Relaxed structures: SiO2

In SiO2, one Si atom in 9 was replaced by Mg or V. All runs used one cell of 27 atoms, in which the atoms and the lattice relaxed.

Mg substituting for Si in SiO2 (P3221), 1 in 9, spin-polarized, relaxed in HSE06:
27
Lattice="2.533 4.7737 5.2415 5.0454 -0.0116 -5.2299 -2.5348 4.7561 -5.2397" pbc="T T T"
Si 0.041 4.736 -6.897
O 4.014 6.201 -6.321
O 1 3.628 -6.229
O -0.792 5.483 -5.734
Si 3.791 7.418 -5.263
O 2.544 2.635 -4.378
O 5.107 7.631 -4.361
O 5.08 1.989 -4.254
O 2.536 6.988 -4.337
Si 1.247 7.419 -3.452
Si 3.771 2.325 -3.388
O 5.819 5.475 -2.992
O 1.547 8.807 -2.686
O 3.471 1.052 -2.454
O 4.023 3.63 -2.476
O 0.973 6.214 -2.403
O -1.043 3.192 -2.266
Mg -0.025 4.726 -1.754
Si 4.985 4.743 -1.821
O 1.004 3.204 -1.223
O 4.096 5.826 -1.035
O 6.011 4.047 -0.785
Si 3.819 7.096 -0.087
Si 1.3 2.196 0.013
O 2.51 2.891 0.827
O 2.541 6.753 0.823
Si 1.24 6.95 1.735

Mg substituting for Si in SiO2 (P3221), 1 in 9, spin-polarized, relaxed in PBEsol:
27
Lattice="2.5031 4.7985 5.3654 4.9987 -0.07 -5.3058 -2.5204 4.6883 -5.2708" pbc="T T T"
O 3.81 3.08 -7.708
Si -0.044 4.655 -6.913
O 3.728 6.077 -6.327
O 0.944 3.599 -6.19
Si 3.762 7.319 -5.292
O 2.715 2.578 -4.566
O 5.242 7.455 -4.638
O 5.227 1.949 -4.059
O 2.683 7.006 -4.111
Si 3.791 2.272 -3.393
Si 1.25 7.339 -3.404
O 5.731 5.353 -3.047
O 3.366 0.974 -2.535
O 0.847 6.069 -2.493
O 1.402 8.685 -2.512
O 3.898 3.572 -2.425
Mg -0.258 4.692 -1.756
Si 4.894 4.698 -1.818
O 0.851 3.301 -1.065
O 4.034 5.829 -1.05
O 5.933 4.036 -0.752
O 1.65 0.783 -0.519
Si 3.854 7.059 -0.013
Si 1.32 2.257 0.075
O 2.658 2.924 0.717
O 2.702 6.643 1.046
Si 1.269 6.874 1.754

Mg substituting for Si in SiO2 (P3221), 1 in 9, spin-polarized, relaxed in r2SCAN:
27
Lattice="2.4956 4.7976 5.318 4.9649 -0.0795 -5.2415 -2.5201 4.68 -5.2141" pbc="T T T"
O 3.763 3.033 -7.565
Si -0.061 4.637 -6.844
O 3.707 6.075 -6.254
O 0.917 3.576 -6.135
Si 3.738 7.311 -5.208
O 5.21 7.446 -4.559
O 2.702 2.58 -4.522
O 5.202 1.976 -4.015
O 2.66 6.975 -4.044
Si 3.767 2.268 -3.351
Si 1.228 7.335 -3.366
O 5.677 5.336 -3.005
O 3.344 0.961 -2.52
O 0.801 6.074 -2.451
O 1.375 8.674 -2.48
O 3.867 3.55 -2.37
Si 4.852 4.681 -1.775
Mg -0.275 4.676 -1.731
O 0.858 3.273 -1.105
O 4 5.813 -1.013
O 5.893 4.026 -0.718
O 1.652 0.779 -0.506
Si 3.832 7.053 0.002
Si 1.327 2.255 0.06
O 2.661 2.928 0.685
O 2.697 6.66 1.078
Si 1.259 6.862 1.76

V substituting for Si in SiO2 (P3221), 1 in 9, spin-polarized, relaxed in HSE06:
27
Lattice="2.4929 4.4609 5.5047 4.9829 -0.0025 -5.5014 -2.4832 4.4391 -5.4919" pbc="T T T"
Si -0.062 4.444 -7.231
O 3.706 5.648 -6.661
O 0.894 3.639 -6.209
Si 3.768 6.836 -5.559
Si 1.353 2.257 -5.517
O 2.755 2.497 -4.757
O 2.759 6.507 -4.349
O 5.25 1.814 -4.244
Si 3.807 2.12 -3.588
Si 1.339 6.719 -3.62
O 5.774 5.128 -3.066
O 0.898 5.34 -2.909
O 3.326 0.798 -2.809
O -1.159 3.201 -2.683
O 3.915 3.356 -2.552
O 1.463 7.883 -2.512
V -0.207 4.437 -1.868
Si 4.886 4.463 -1.891
O 3.997 5.585 -1.151
O 1.508 1.041 -0.913
O 5.858 3.782 -0.793
O 0.736 3.554 -0.671
Si 1.31 2.27 0.109
O 0.281 6.933 0.534
O 2.716 2.692 0.774
O 2.746 6.24 1.071
Si 1.288 6.483 1.713

V substituting for Si in SiO2 (P3221), 1 in 9, spin-polarized, relaxed in PBEsol:
27
Lattice="2.4778 4.4307 5.464 4.9528 0.0059 -5.4675 -2.4649 4.4204 -5.4619" pbc="T T T"
O 3.724 3.145 -8.06
Si -0.081 4.424 -7.201
O 3.645 5.691 -6.697
O 0.868 3.685 -6.111
Si 1.354 2.279 -5.47
Si 3.769 6.832 -5.534
O 2.801 2.502 -4.774
O 2.818 6.445 -4.281
O 5.286 1.808 -4.186
Si 3.81 2.086 -3.57
Si 1.355 6.648 -3.617
O 5.717 5.047 -3.089
O 0.87 5.242 -2.974
O 3.31 0.723 -2.857
O 3.858 3.291 -2.478
O 1.421 7.785 -2.465
V -0.244 4.419 -1.87
Si 4.825 4.443 -1.87
O 3.915 5.594 -1.184
O 1.452 1.094 -0.992
O 5.811 3.833 -0.726
O 0.712 3.615 -0.621
Si 1.322 2.295 0.088
O 0.343 6.898 0.475
O 2.772 2.689 0.695
O 2.787 6.211 1.138
Si 1.286 6.423 1.711

V substituting for Si in SiO2 (P3221), 1 in 9, spin-polarized, relaxed in r2SCAN:
27
Lattice="2.461 4.4038 5.4381 4.918 0.0081 -5.4429 -2.4465 4.3953 -5.4382" pbc="T T T"
O 3.687 3.108 -8.017
Si -0.091 4.4 -7.171
O 3.609 5.678 -6.667
O 0.851 3.674 -6.074
Si 3.752 6.808 -5.507
Si 1.349 2.274 -5.447
O 2.795 2.488 -4.763
O 5.263 1.796 -4.16
O 2.818 6.421 -4.25
Si 3.788 2.065 -3.555
Si 1.353 6.605 -3.603
O 5.67 5.003 -3.086
O 0.864 5.197 -2.985
O 3.277 0.707 -2.858
O 3.83 3.258 -2.458
O 1.402 7.726 -2.444
V -0.253 4.394 -1.864
Si 4.784 4.418 -1.863
O 3.882 5.574 -1.19
O 1.436 1.109 -1.006
O 5.765 3.827 -0.714
O 0.699 3.613 -0.591
Si 1.316 2.29 0.087
O 0.358 6.854 0.463
O 2.768 2.67 0.68
O 2.784 6.174 1.141
Si 1.283 6.371 1.7
